Relaxed structures: Rh5TlAl4

Shear strain was applied to Rh5TlAl4 between [100] and [001]. The strain is the decrease of the right angle between them, in hundredths of a radian. Indices refer to the conventional cell of the ordered crystal (P4/mmm). Only the atoms relaxed in the strained cells.

Rh5TlAl4 (P4/mmm), relaxed in HSE03:
{"group": "P4/mmm", "cell": {"a": 2.969, "c": 15.926}, "sites": [["Al", "2h", 0.5, 0.5, 0.0944], ["Al", "2h", 0.5, 0.5, 0.2837], ["Rh", "1a", 0, 0, 0], ["Rh", "2g", 0, 0, 0.1855], ["Rh", "2g", 0, 0, 0.3708], ["Tl", "1d", 0.5, 0.5, 0.5]]}

Rh5TlAl4 (P4/mmm), relaxed in HSE06:
{"group": "P4/mmm", "cell": {"a": 2.967, "c": 15.902}, "sites": [["Al", "2h", 0.5, 0.5, 0.0944], ["Al", "2h", 0.5, 0.5, 0.2838], ["Rh", "1a", 0, 0, 0], ["Rh", "2g", 0, 0, 0.1856], ["Rh", "2g", 0, 0, 0.371], ["Tl", "1d", 0.5, 0.5, 0.5]]}

Rh5TlAl4 (P4/mmm), +1.2% shear strain between [100] and [001], relaxed in r2SCAN:
{"group": "P2/m", "cell": {"a": 2.976, "b": 2.976, "c": 15.973, "beta": 90.69}, "sites": [["Al", "2n", 0.4879, 0.5, 0.7172], ["Al", "2n", 0.4961, 0.5, 0.9057], ["Rh", "1a", 0, 0, 0], ["Rh", "2m", 0.0078, 0, 0.1856], ["Rh", "2m", 0.018, 0, 0.371], ["Tl", "1h", 0.5, 0.5, 0.5]]}

Rh5TlAl4 (P4/mmm), +1.2% shear strain between [100] and [001], relaxed in PBEsol:
{"group": "P2/m", "cell": {"a": 2.969, "b": 2.969, "c": 15.885, "beta": 90.69}, "sites": [["Al", "2n", 0.4906, 0.5, 0.7161], ["Al", "2n", 0.497, 0.5, 0.9053], ["Rh", "1a", 0, 0, 0], ["Rh", "2m", 0.0063, 0, 0.1863], ["Rh", "2m", 0.0141, 0, 0.3726], ["Tl", "1h", 0.5, 0.5, 0.5]]}

Rh5TlAl4 (P4/mmm), +1.2% shear strain between [100] and [001], relaxed in HSE03:
{"group": "P2/m", "cell": {"a": 2.969, "b": 2.969, "c": 15.932, "beta": 90.69}, "sites": [["Al", "2n", 0.4895, 0.5, 0.7164], ["Al", "2n", 0.4966, 0.5, 0.9057], ["Rh", "1a", 0, 0, 0], ["Rh", "2m", 0.0069, 0, 0.1854], ["Rh", "2m", 0.0156, 0, 0.3706], ["Tl", "1h", 0.5, 0.5, 0.5]]}

Rh5TlAl4 (P4/mmm), +1.2% shear strain between [100] and [001], relaxed in HSE06:
{"group": "P2/m", "cell": {"a": 2.967, "b": 2.967, "c": 15.908, "beta": 90.69}, "sites": [["Al", "2n", 0.4897, 0.5, 0.7163], ["Al", "2n", 0.4967, 0.5, 0.9056], ["Rh", "1a", 0, 0, 0], ["Rh", "2m", 0.0068, 0, 0.1856], ["Rh", "2m", 0.0154, 0, 0.3708], ["Tl", "1h", 0.5, 0.5, 0.5]]}

Rh5TlAl4 (P4/mmm), +2.4% shear strain between [100] and [001], relaxed in r2SCAN:
{"group": "P2/m", "cell": {"a": 2.976, "b": 2.976, "c": 15.974, "beta": 91.38}, "sites": [["Al", "2n", 0.4759, 0.5, 0.7174], ["Al", "2n", 0.4923, 0.5, 0.9058], ["Rh", "1a", 0, 0, 0], ["Rh", "2m", 0.0155, 0, 0.1854], ["Rh", "2m", 0.0356, 0, 0.3707], ["Tl", "1h", 0.5, 0.5, 0.5]]}

Rh5TlAl4 (P4/mmm), +2.4% shear strain between [100] and [001], relaxed in PBEsol:
{"group": "P2/m", "cell": {"a": 2.97, "b": 2.969, "c": 15.886, "beta": 91.38}, "sites": [["Al", "2n", 0.4813, 0.5, 0.7162], ["Al", "2n", 0.494, 0.5, 0.9054], ["Rh", "1a", 0, 0, 0], ["Rh", "2m", 0.0125, 0, 0.1862], ["Rh", "2m", 0.0281, 0, 0.3723], ["Tl", "1h", 0.5, 0.5, 0.5]]}

Rh5TlAl4 (P4/mmm), +2.4% shear strain between [100] and [001], relaxed in HSE03:
{"group": "P2/m", "cell": {"a": 2.969, "b": 2.969, "c": 15.933, "beta": 91.38}, "sites": [["Al", "2n", 0.4794, 0.5, 0.7165], ["Al", "2n", 0.4934, 0.5, 0.9057], ["Rh", "1a", 0, 0, 0], ["Rh", "2m", 0.0137, 0, 0.1853], ["Rh", "2m", 0.0306, 0, 0.3703], ["Tl", "1h", 0.5, 0.5, 0.5]]}

Rh5TlAl4 (P4/mmm), +2.4% shear strain between [100] and [001], relaxed in HSE06:
{"group": "P2/m", "cell": {"a": 2.967, "b": 2.967, "c": 15.909, "beta": 91.38}, "sites": [["Al", "2n", 0.4799, 0.5, 0.7164], ["Al", "2n", 0.4935, 0.5, 0.9056], ["Rh", "1a", 0, 0, 0], ["Rh", "2m", 0.0133, 0, 0.1854], ["Rh", "2m", 0.0299, 0, 0.3705], ["Tl", "1h", 0.5, 0.5, 0.5]]}

Rh5TlAl4 (P4/mmm), +3.6% shear strain between [100] and [001], relaxed in r2SCAN:
{"group": "P2/m", "cell": {"a": 2.977, "b": 2.976, "c": 15.975, "beta": 92.06}, "sites": [["Al", "2n", 0.4635, 0.5, 0.7176], ["Al", "2n", 0.4883, 0.5, 0.9059], ["Rh", "1a", 0, 0, 0], ["Rh", "2m", 0.0235, 0, 0.1851], ["Rh", "2m", 0.0534, 0, 0.37], ["Tl", "1h", 0.5, 0.5, 0.5]]}

Rh5TlAl4 (P4/mmm), +3.6% shear strain between [100] and [001], relaxed in PBEsol:
{"group": "P2/m", "cell": {"a": 2.97, "b": 2.969, "c": 15.887, "beta": 92.06}, "sites": [["Al", "2n", 0.4716, 0.5, 0.7164], ["Al", "2n", 0.4908, 0.5, 0.9055], ["Rh", "1a", 0, 0, 0], ["Rh", "2m", 0.0189, 0, 0.186], ["Rh", "2m", 0.0423, 0, 0.3719], ["Tl", "1h", 0.5, 0.5, 0.5]]}

Rh5TlAl4 (P4/mmm), +3.6% shear strain between [100] and [001], relaxed in HSE03:
{"group": "P2/m", "cell": {"a": 2.969, "b": 2.969, "c": 15.934, "beta": 92.06}, "sites": [["Al", "2n", 0.469, 0.5, 0.7168], ["Al", "2n", 0.49, 0.5, 0.9058], ["Rh", "1a", 0, 0, 0], ["Rh", "2m", 0.0206, 0, 0.1851], ["Rh", "2m", 0.0456, 0, 0.3699], ["Tl", "1h", 0.5, 0.5, 0.5]]}

Rh5TlAl4 (P4/mmm), +3.6% shear strain between [100] and [001], relaxed in HSE06:
{"group": "P2/m", "cell": {"a": 2.967, "b": 2.967, "c": 15.91, "beta": 92.06}, "sites": [["Al", "2n", 0.4699, 0.5, 0.7166], ["Al", "2n", 0.4903, 0.5, 0.9057], ["Rh", "1a", 0, 0, 0], ["Rh", "2m", 0.02, 0, 0.1852], ["Rh", "2m", 0.0444, 0, 0.3701], ["Tl", "1h", 0.5, 0.5, 0.5]]}
